Computed properties of Fe2Co2Ni3Pd3 (Pc)

Fe2Co2Ni3Pd3 was modelled from FeCoNi3 (R3m; itself made from Ni by substitution) by making a 2 + 2 superlattice of Ni and Pd (11-20) planes.

Structure relaxed by PBEsol in the program VASP. Also run on that structure: r2SCAN (VASP). Relaxed separately: the machine-learned potential SevenNet-l3i5.

Computing times, on virtual CPUs of a shared Intel Xeon server
Method | k-points | One run
PBEsol (VASP) | 7×6×3 | 5.6 min on 16 CPUs
r2SCAN (VASP) | 7×6×3 | 22 min on 16 CPUs
SevenNet-l3i5 | n/a | 1.6 s on 1 CPU
One run is the wall time to compute the 20-atom cell from scratch, at fixed geometry with those k-points, plus any analysis of its bands, orbitals and charges, which differs between methods.

The density of states is a broadened average over interpolated bands, and can be 20% or more from the value at the Fermi level itself. The spins were started parallel, and another order may lie lower.

The crystal is monoclinic, Pc (No. 7), with a = 10.577 Å, b = 5.145 Å, c = 4.442 Å, β = 97.7°. Its sites are Fe 2a (0.8015, 0.368, 0.102), 2a (0.8017, 0.115, 0.601); Co 2a (0.1995, 0.636, 0.398), 2a (0.1992, 0.106, 0.399); Pd 2a (0.0024, 0.365, 0.500), 2a (0.3924, 0.363, 0.294), 2a (0.6043, 0.637, 0.207); Ni 2a (0.0015, 0.123, 0.000), 2a (0.3934, 0.121, 0.796), 2a (0.6041, 0.121, 0.203).

At 0 K, SevenNet-l3i5 finds no imaginary vibration in a supercell of 80 atoms. In PBEsol it is unstable against its elements.

Formation energy (eV/atom): PBEsol gives 0.042, SevenNet-l3i5 gives 0.086
Spin moment per atom (μB): PBEsol gives 1.19, r2SCAN gives 1.29
Volume per atom (Å³): PBEsol gives 11.98, SevenNet-l3i5 gives 12.56
Bulk modulus (GPa): SevenNet-l3i5 gives 153
Density of states within 0.4 eV of E_F (states/eV per atom): PBEsol gives 1.07, r2SCAN gives 0.86

It has no band gap in PBEsol.